TmFeRhPb4 (Pnma)

The starting structure is that of SmRh2Sn4 (Pnma), with Sm replaced by Tm, the Rh on one of its sites replaced by Fe, and Sn replaced by Pb.

VASP relaxed the atoms and the lattice in PBE, with PBE PAW potentials (Fe_pv, Rh_pv, Tm_3, Pb_d), a 520 eV cutoff, Gaussian smearing of 0.1 eV and 1×7×3 k-points along the computed cell's own vectors. The spins are collinear and spin–orbit coupling is left out, so no moment has an orbital part. An atom's moment is the part within a sphere round it, so the atoms' moments needn't add up to the cell's. In a test, such moments on V to Ni lay typically 0.2 to 0.4 μB from measured ordered moments. In a test, a search of spin orders like the one below ended with antiparallel spins for three in four known antiferromagnets, and with parallel ones for seven in eight ferromagnets.

Computing times, on virtual CPUs of a shared Intel Xeon server
Method | k-points | Work | Runs | Total CPU time
PBE (VASP) | 1×7×3 | 1 cell of 28 atoms, relaxed | 8 | 10 h
A total includes any relaxation, mostly from another method's geometry, and further runs for band edges, spin states, other properties or references, whose cells and meshes can differ.

The atoms moved far, or the cell changed much in shape, as it relaxed. So its bonds may not be those of the starting structure. The 4f electrons of Tm are frozen in the core, as in Tm³⁺, so no computed moment includes theirs. By Hund's rules the free ion has 7 μB, from spin and orbit together, and a crystal's field can lower that. The PBE formation energy is against the pure elements, each relaxed by the same method, and has no fitted corrections. In a test on known compounds, such values lay typically 0.05 eV per atom from measured enthalpies, and over 0.18 in one case of ten. It doesn't show whether the crystal is stable against other compounds.

The crystal is orthorhombic (Pnma). Its 28-atom cell in JSON:
{"lattice_angstrom": [[20.6641, 0.0, 0.0], [0.0, 3.6386, 0.0], [0.0, 0.0, 9.0399]], "species": ["Fe", "Fe", "Fe", "Fe", "Rh", "Rh", "Rh", "Rh", "Tm", "Tm", "Tm", "Tm", "Pb", "Pb", "Pb", "Pb", "Pb", "Pb", "Pb", "Pb", "Pb", "Pb", "Pb", "Pb", "Pb", "Pb", "Pb", "Pb"], "fractional": [[0.0647, 0.25, 0.2146], [0.5647, 0.25, 0.2854], [0.9353, 0.75, 0.7854], [0.4353, 0.75, 0.7146], [0.2524, 0.25, 0.0041], [0.7524, 0.25, 0.4959], [0.7476, 0.75, 0.9959], [0.2476, 0.75, 0.5041], [0.854, 0.25, 0.9846], [0.354, 0.25, 0.5154], [0.146, 0.75, 0.0154], [0.646, 0.75, 0.4846], [0.1923, 0.25, 0.3016], [0.6923, 0.25, 0.1984], [0.8077, 0.75, 0.6984], [0.3077, 0.75, 0.8016], [0.1811, 0.25, 0.6993], [0.6811, 0.25, 0.8007], [0.8189, 0.75, 0.3007], [0.3189, 0.75, 0.1993], [0.0287, 0.25, 0.8608], [0.5287, 0.25, 0.6392], [0.9713, 0.75, 0.1392], [0.4713, 0.75, 0.3608], [0.9307, 0.25, 0.5376], [0.4307, 0.25, 0.9624], [0.0693, 0.75, 0.4624], [0.5693, 0.75, 0.0376]]}

Spin moments in μB, without the 4f electrons of Tm, in the same order of atoms:
PBE: 2.23 2.23 2.23 2.23 −0.01 −0.01 −0.01 −0.01 −0.12 −0.12 −0.12 −0.12 −0.01 −0.01 −0.01 −0.01 0.00 0.00 0.00 0.00 −0.04 −0.04 −0.04 −0.04 −0.03 −0.03 −0.03 −0.03

Net spin moment of the 28-atom cell, without the 4f electrons of Tm: PBE gives 7.79 μB
Formation energy: PBE gives −0.025 eV/atom
Volume: PBE gives 24.27 Å³ per atom

In PBE the state given has parallel spins, and no gap or one of under 0.1 eV. Its spins started with sizes of 3 μB on Fe. The crystal was first relaxed from a start with parallel spins, and two other patterns of signs were then tried at that geometry. The first state is the one given. The nearest other had antiparallel spins that cancel, and lay 35 meV per atom of Fe above it. An order that wasn't tried may lie lower. The relaxation kept the symmetry of the atoms and their starting spins. Any distortions of under 0.02 Å were then averaged out.